Relaxed structures: Ge5Si7

One point defect at a time was put into Ge5Si7: Ge-on-Si antisite (site 2 of 4); Si vacancy (site 3 of 4); Ge interstitial. The perfect cell has 48 atoms. Its lattice was held, and the atoms relaxed.

A neutral Ge-on-Si antisite (site 2 of 4) in Ge5Si7 (P-4m2), 48-atom cell, relaxed in r2SCAN:
{"group": "I-4m2", "cell": {"a": 7.823, "c": 33.148}, "sites": [["Ge", "2a", 0, 0, 0], ["Ge", "8h", 0.25, 0.25, 0.75], ["Ge", "8i", 0, 0.2492, 0.374], ["Ge", "8i", 0, 0.2499, 0.5419], ["Ge", "8i", 0, 0.25, 0.8743], ["Ge", "8i", 0, 0.2535, 0.0426], ["Si", "2b", 0, 0, 0.5], ["Si", "4e", 0, 0, 0.1678], ["Si", "4e", 0, 0, 0.3319], ["Si", "4f", 0, 0.5, 0], ["Si", "4f", 0, 0.5, 0.1678], ["Si", "4f", 0, 0.5, 0.6678], ["Si", "8i", 0, 0.25, 0.208], ["Si", "8i", 0, 0.2502, 0.708], ["Si", "16j", 0.2493, 0.2494, 0.584]]}

A neutral Ge-on-Si antisite (site 2 of 4) in Ge5Si7 (P-4m2), 48-atom cell, relaxed in PBEsol:
{"group": "I-4m2", "cell": {"a": 7.814, "c": 33.087}, "sites": [["Ge", "2a", 0, 0, 0], ["Ge", "8h", 0.25, 0.25, 0.25], ["Ge", "8i", 0, 0.2491, 0.3739], ["Ge", "8i", 0, 0.2499, 0.5419], ["Ge", "8i", 0, 0.25, 0.8742], ["Ge", "8i", 0, 0.2537, 0.0427], ["Si", "2b", 0, 0, 0.5], ["Si", "4e", 0, 0, 0.1679], ["Si", "4e", 0, 0, 0.3318], ["Si", "4f", 0, 0.5, 0], ["Si", "4f", 0, 0.5, 0.1679], ["Si", "4f", 0, 0.5, 0.6679], ["Si", "8i", 0, 0.25, 0.208], ["Si", "8i", 0, 0.2503, 0.7081], ["Si", "16j", 0.2493, 0.2494, 0.5841]]}

A neutral Si vacancy (site 3 of 4) in Ge5Si7 (P-4m2), 48-atom cell, relaxed in r2SCAN:
{"group": "Imm2", "cell": {"a": 7.823, "b": 7.823, "c": 33.148}, "sites": [["Ge", "2a", 0, 0, 0.0428], ["Ge", "2a", 0, 0, 0.3742], ["Ge", "2a", 0, 0, 0.5421], ["Ge", "2a", 0, 0, 0.8735], ["Ge", "2b", 0, 0.5, 0.0423], ["Ge", "2b", 0, 0.5, 0.374], ["Ge", "2b", 0, 0.5, 0.5427], ["Ge", "2b", 0, 0.5, 0.8732], ["Ge", "4d", 0, 0.2517, 0.7507], ["Ge", "4d", 0, 0.2581, 0.2459], ["Ge", "8e", 0.2493, 0.2541, 0.1271], ["Ge", "8e", 0.2495, 0.2497, 0.9581], ["Si", "2a", 0, 0, 0.2066], ["Si", "2a", 0, 0, 0.71], ["Si", "2b", 0, 0.5, 0.7081], ["Si", "4c", 0.2468, 0, 0.3312], ["Si", "4c", 0.2488, 0.5, 0.3315], ["Si", "4c", 0.2489, 0.5, 0.6676], ["Si", "4c", 0.2492, 0, 0.6708], ["Si", "4c", 0.2495, 0.5, 0.0001], ["Si", "4c", 0.2496, 0, 0.0005], ["Si", "4d", 0, 0.2476, 0.5846], ["Si", "4d", 0, 0.2502, 0.9157], ["Si", "4d", 0, 0.2504, 0.4162], ["Si", "4d", 0, 0.2514, 0.0847], ["Si", "8e", 0.2448, 0.2512, 0.2907]]}

A neutral Si vacancy (site 3 of 4) in Ge5Si7 (P-4m2), 48-atom cell, relaxed in PBEsol:
{"group": "Imm2", "cell": {"a": 7.814, "b": 7.814, "c": 33.087}, "sites": [["Ge", "2a", 0, 0, 0.0433], ["Ge", "2a", 0, 0, 0.3737], ["Ge", "2a", 0, 0, 0.5426], ["Ge", "2a", 0, 0, 0.873], ["Ge", "2b", 0, 0.5, 0.0426], ["Ge", "2b", 0, 0.5, 0.3737], ["Ge", "2b", 0, 0.5, 0.5445], ["Ge", "2b", 0, 0.5, 0.8713], ["Ge", "4d", 0, 0.2503, 0.7505], ["Ge", "4d", 0, 0.2762, 0.2419], ["Ge", "8e", 0.2469, 0.2578, 0.1286], ["Ge", "8e", 0.2496, 0.2498, 0.9581], ["Si", "2a", 0, 0, 0.2078], ["Si", "2a", 0, 0, 0.709], ["Si", "2b", 0, 0.5, 0.7081], ["Si", "4c", 0.234, 0.5, 0.1748], ["Si", "4c", 0.2433, 0, 0.3294], ["Si", "4c", 0.2485, 0.5, 0.3308], ["Si", "4c", 0.2494, 0.5, 0.0003], ["Si", "4c", 0.2496, 0, 0.168], ["Si", "4c", 0.2497, 0.5, 0.501], ["Si", "4d", 0, 0.2443, 0.5863], ["Si", "4d", 0, 0.2505, 0.4159], ["Si", "4d", 0, 0.251, 0.915], ["Si", "4d", 0, 0.2516, 0.0853], ["Si", "8e", 0.2411, 0.2537, 0.2893]]}

A neutral Ge interstitial in Ge5Si7 (P-4m2), 48-atom cell, relaxed in r2SCAN:
{"group": "I-4m2", "cell": {"a": 7.823, "c": 33.148}, "sites": [["Ge", "2c", 0, 0.5, 0.25], ["Ge", "8h", 0.2427, 0.2573, 0.75], ["Ge", "8i", 0, 0.2483, 0.3748], ["Ge", "8i", 0, 0.2493, 0.5416], ["Ge", "8i", 0, 0.2506, 0.0416], ["Ge", "8i", 0, 0.2529, 0.8761], ["Si", "2a", 0, 0, 0], ["Si", "2b", 0, 0, 0.5], ["Si", "4e", 0, 0, 0.1643], ["Si", "4e", 0, 0, 0.3324], ["Si", "4f", 0, 0.5, 0.1668], ["Si", "4f", 0, 0.5, 0.5001], ["Si", "4f", 0, 0.5, 0.6663], ["Si", "8i", 0, 0.2404, 0.2062], ["Si", "8i", 0, 0.2525, 0.7065], ["Si", "16j", 0.2487, 0.2497, 0.4168]]}

A neutral Ge interstitial in Ge5Si7 (P-4m2), 48-atom cell, relaxed in PBEsol:
{"group": "I-4m2", "cell": {"a": 7.814, "c": 33.087}, "sites": [["Ge", "2c", 0, 0.5, 0.25], ["Ge", "8h", 0.2428, 0.2572, 0.75], ["Ge", "8i", 0, 0.2485, 0.3745], ["Ge", "8i", 0, 0.2488, 0.5417], ["Ge", "8i", 0, 0.2509, 0.0415], ["Ge", "8i", 0, 0.2538, 0.8764], ["Si", "2a", 0, 0, 0], ["Si", "2b", 0, 0, 0.5], ["Si", "4e", 0, 0, 0.1637], ["Si", "4e", 0, 0, 0.3322], ["Si", "4f", 0, 0.5, 0.1672], ["Si", "4f", 0, 0.5, 0.5004], ["Si", "4f", 0, 0.5, 0.6663], ["Si", "8i", 0, 0.2384, 0.2062], ["Si", "8i", 0, 0.2525, 0.7064], ["Si", "16j", 0.248, 0.25, 0.4168]]}
